Monoclinic InAlSe2 from first principles

The starting structure is a calculated one from the Alexandria database (agm003034498).

Method
The geometry is from r2SCAN (our DFT code, 500 eV cutoff) under symmetry constraints. Single-point runs followed with G0W0@HSE06 (VASP). Values from PBEsol (our DFT code) follow a separate relaxation.

Computing times, on virtual CPUs of a shared AMD EPYC server
Method | k-points | One run
r2SCAN (our DFT code) | 4×4×5 | 69 s on 1 CPU
PBEsol (our DFT code) | 4×4×5 | 40 s on 1 CPU
mBEEF (VASP) | 4×4×5 | not given
DD-r2SCANH (VASP) | 3×3×3 | not given
HSE06 (VASP) | 3×3×3 | not given
G0W0@HSE06 (VASP) | 2×2×3 | not given
evGW@r2SCAN (VASP) | 2×2×3 | not given
One run is the wall time to compute the 8-atom cell from scratch, at fixed geometry with those k-points, plus any analysis of its bands, orbitals and charges, which differs between methods. One run of DD-r2SCANH (VASP) leaves out the run for its permittivity.

The G0W0@HSE06 k-mesh misses a band edge, which was reached by a step of 0.50 eV along the r2SCAN bands.

Properties
Property | r2SCAN | G0W0@HSE06 | PBEsol
Band gap (eV) | 1.51 | 2.17 | 0.64
Formation energy (eV/atom) | −0.765 | n/a | −0.596
Volume per atom (Å³) | 27.49 | n/a | 25.84
Bulk modulus (GPa) | n/a | n/a | 27
Harmonic-mean electron mass (m_e) | n/a | n/a | 0.270
Harmonic-mean hole mass (m_e) | 0.54 | n/a | 0.51

In r2SCAN the gap is indirect; the valence edge is mainly In s and Se p; the conduction edge is mainly In p. evGW@r2SCAN tends to overestimate gaps. The self-consistent evGW@r2SCAN in the program VASP gives a band gap of 2.28 eV. r2SCAN+D4 in our DFT code has no result, as its dispersion term jumps near this geometry.

Stability
At 0 K, r2SCAN finds a vibration that is very soft or unstable, though PBEsol finds no imaginary vibration at the zone centre.

Structure
data_InAlSe2
_symmetry_space_group_name_H-M 'Cc'
_symmetry_Int_Tables_number 9
_cell_length_a 9.669
_cell_length_b 9.396
_cell_length_c 6.456
_cell_angle_alpha 90
_cell_angle_beta 131.42
_cell_angle_gamma 90
loop_
_atom_site_label
_atom_site_fract_x
_atom_site_fract_y
_atom_site_fract_z
Al1 0.4383 0.1197 0.0006
Se1 0.421 0.1169 0.6186
Se2 0.1992 0.7357 0.4167
In1 0.4739 0.4142 0.4727